Relaxed structures: GdCo3Ga2

One point defect at a time was put into GdCo3Ga2: Ga vacancy; Gd vacancy (6-fold site). The perfect cell has 36 atoms. Its lattice was held, and the atoms relaxed.

GdCo3Ga2 (P6/mmm), spin-polarized, relaxed in PBEsol (doubtful):
{"group": "P6/mmm", "cell": {"a": 8.862, "c": 3.785}, "sites": [["Co", "3f", 0, 0.5, 0], ["Co", "6l", 0.1824, 0.3649, 0], ["Ga", "6k", 0, 0.3163, 0.5], ["Gd", "1a", 0, 0, 0], ["Gd", "2d", "1/3", "2/3", 0.5]]}

GdCo3Ga2 (P6/mmm), spin-polarized, relaxed in r2SCAN (doubtful):
{"group": "P6/mmm", "cell": {"a": 8.797, "c": 3.995}, "sites": [["Co", "3f", 0, 0.5, 0], ["Co", "6l", 0.1846, 0.3692, 0], ["Ga", "6k", 0, 0.3074, 0.5], ["Gd", "1a", 0, 0, 0], ["Gd", "2d", "1/3", "2/3", 0.5]]}

A neutral Ga vacancy in GdCo3Ga2 (P6/mmm), 36-atom cell, spin-polarized, relaxed in PBEsol:
{"group": "Amm2", "cell": {"a": 7.571, "b": 15.35, "c": 8.862}, "sites": [["Co", "4c", 0.2497, 0, 0.4977], ["Co", "8f", 0.2407, 0.086, 0.2776], ["Co", "8f", 0.2494, 0.0915, 0.7256], ["Co", "8f", 0.2504, 0.2484, 0.2488], ["Co", "8f", 0.2512, 0.1825, 0.0001], ["Ga", "2a", 0, 0, 0.686], ["Ga", "2b", 0.5, 0, 0.317], ["Ga", "2b", 0.5, 0, 0.6864], ["Ga", "4d", 0, 0.1569, 0.1561], ["Ga", "4d", 0, 0.1608, 0.8401], ["Ga", "4e", 0.5, 0.1545, 0.1615], ["Ga", "4e", 0.5, 0.1589, 0.8405], ["Gd", "4c", 0.2468, 0, 0.0016], ["Gd", "4d", 0, 0.1626, 0.4954], ["Gd", "4e", 0.5, 0.1676, 0.5]]}

A neutral Ga vacancy in GdCo3Ga2 (P6/mmm), 36-atom cell, spin-polarized, relaxed in r2SCAN (doubtful):
{"group": "Amm2", "cell": {"a": 7.989, "b": 15.238, "c": 8.797}, "sites": [["Co", "4c", 0.2535, 0, 0.5007], ["Co", "8f", 0.2478, 0.0903, 0.2774], ["Co", "8f", 0.2495, 0.2492, 0.2471], ["Co", "8f", 0.2496, 0.1868, 0.9988], ["Co", "8f", 0.2497, 0.0923, 0.7263], ["Ga", "2a", 0, 0, 0.6955], ["Ga", "2b", 0.5, 0, 0.3067], ["Ga", "2b", 0.5, 0, 0.6979], ["Ga", "4d", 0, 0.1518, 0.1533], ["Ga", "4d", 0, 0.1572, 0.8442], ["Ga", "4e", 0.5, 0.1543, 0.1524], ["Ga", "4e", 0.5, 0.1552, 0.8457], ["Gd", "4c", 0.2469, 0, 0.003], ["Gd", "4d", 0, 0.1588, 0.494], ["Gd", "4e", 0.5, 0.1647, 0.4994]]}

A neutral Gd vacancy (6-fold site) in GdCo3Ga2 (P6/mmm), 36-atom cell, spin-polarized, relaxed in PBEsol:
{"group": "P6/mmm", "cell": {"a": 8.862, "c": 7.571}, "sites": [["Co", "3f", 0, 0.5, 0], ["Co", "3g", 0, 0.5, 0.5], ["Co", "6l", 0.1813, 0.3625, 0], ["Co", "6m", 0.1827, 0.3653, 0.5], ["Ga", "12n", 0, 0.3152, 0.2503], ["Gd", "1b", 0, 0, 0.5], ["Gd", "4h", "1/3", "2/3", 0.246]]}

A neutral Gd vacancy (6-fold site) in GdCo3Ga2 (P6/mmm), 36-atom cell, spin-polarized, relaxed in r2SCAN (doubtful):
{"group": "P6/mmm", "cell": {"a": 8.797, "c": 7.989}, "sites": [["Co", "3f", 0, 0.5, 0], ["Co", "3g", 0, 0.5, 0.5], ["Co", "6l", 0.1716, 0.3432, 0], ["Co", "6m", 0.1881, 0.3763, 0.5], ["Ga", "12n", 0, 0.3076, 0.256], ["Gd", "1b", 0, 0, 0.5], ["Gd", "4h", "1/3", "2/3", 0.2393]]}
